Relaxed structures: GeYSbTe4

One point defect at a time was put into a sheet of GeYSbTe4: Sb-on-Y antisite; Sb vacancy. The perfect cell has 28 atoms. Its lattice was held, and the atoms relaxed.

A sheet of GeYSbTe4, relaxed in rVV10:
28
Lattice="8.6058 0 0 -4.3029 7.4528 0 0 0 24.2645" pbc="T T F"
Te 0 0 6.268
Te 4.303 0 6.268
Te -2.151 3.726 6.268
Te 2.151 3.726 6.268
Ge 2.151 1.242 7.702
Ge 6.454 1.242 7.702
Ge 0 4.969 7.702
Ge 4.303 4.969 7.702
Te 0 2.484 10.328
Te 4.303 2.484 10.328
Te -2.151 6.211 10.328
Te 2.151 6.211 10.328
Y 0 0 12.031
Y 4.303 0 12.031
Y -2.151 3.726 12.031
Y 2.151 3.726 12.031
Te 2.151 1.242 14.021
Te 6.454 1.242 14.021
Te 0 4.969 14.021
Te 4.303 4.969 14.021
Sb 0 2.484 16.169
Sb 4.303 2.484 16.169
Sb -2.151 6.211 16.169
Sb 2.151 6.211 16.169
Te 0 0 17.86
Te 4.303 0 17.86
Te -2.151 3.726 17.86
Te 2.151 3.726 17.86

A neutral Sb-on-Y antisite in a sheet of GeYSbTe4, 28-atom cell, relaxed in rVV10:
28
Lattice="8.6058 0 0 -4.3029 7.4528 0 0 0 24.2645" pbc="T T F"
Te 0 0 6.302
Te -2.141 3.732 6.337
Te 2.141 3.732 6.337
Te 0 7.441 6.337
Ge 0 4.969 7.738
Ge 2.142 1.236 7.756
Ge 6.464 1.236 7.756
Ge 4.303 4.98 7.756
Te 0 2.591 10.213
Te -2.059 6.157 10.213
Te 2.059 6.157 10.213
Te 4.303 2.484 10.35
Sb 0 0 11.596
Y 4.303 0.029 12.103
Y 2.177 3.712 12.103
Y 6.429 3.712 12.103
Te 2.141 1.236 14.026
Te 6.465 1.236 14.026
Te 0 4.969 14.019
Te 4.303 4.981 14.026
Sb 4.303 2.484 15.853
Sb 0 2.509 16.268
Sb -2.13 6.198 16.268
Sb 2.13 6.198 16.268
Te 0 0 17.922
Te 4.303 0.043 17.876
Te 2.189 3.705 17.876
Te 6.417 3.705 17.876

A neutral Sb vacancy in a sheet of GeYSbTe4, 28-atom cell, spin-polarized, relaxed in rVV10:
27
Lattice="8.6058 0 0 -4.3029 7.4528 0 0 0 24.2645" pbc="T T F"
Te 0 0.003 6.427
Te 4.303 0 6.408
Te -2.149 3.725 6.427
Te 2.149 3.725 6.427
Ge 4.303 4.969 7.835
Ge 2.163 1.236 7.859
Ge 6.443 1.236 7.859
Ge 0 4.982 7.859
Te 0 2.484 10.183
Te 4.303 2.499 10.185
Te -2.164 6.203 10.185
Te 2.164 6.203 10.185
Y 0 0.025 12.023
Y 4.303 0 12.033
Y -2.13 3.714 12.023
Y 2.13 3.714 12.023
Te 2.145 1.246 13.854
Te 6.461 1.246 13.854
Te 0 4.961 13.854
Te 4.303 4.969 13.896
Sb 4.303 2.542 16.248
Sb -2.201 6.182 16.248
Sb 2.201 6.182 16.248
Te 0 0.059 17.786
Te -2.1 3.697 17.786
Te 2.1 3.697 17.786
Te 4.303 0 17.869
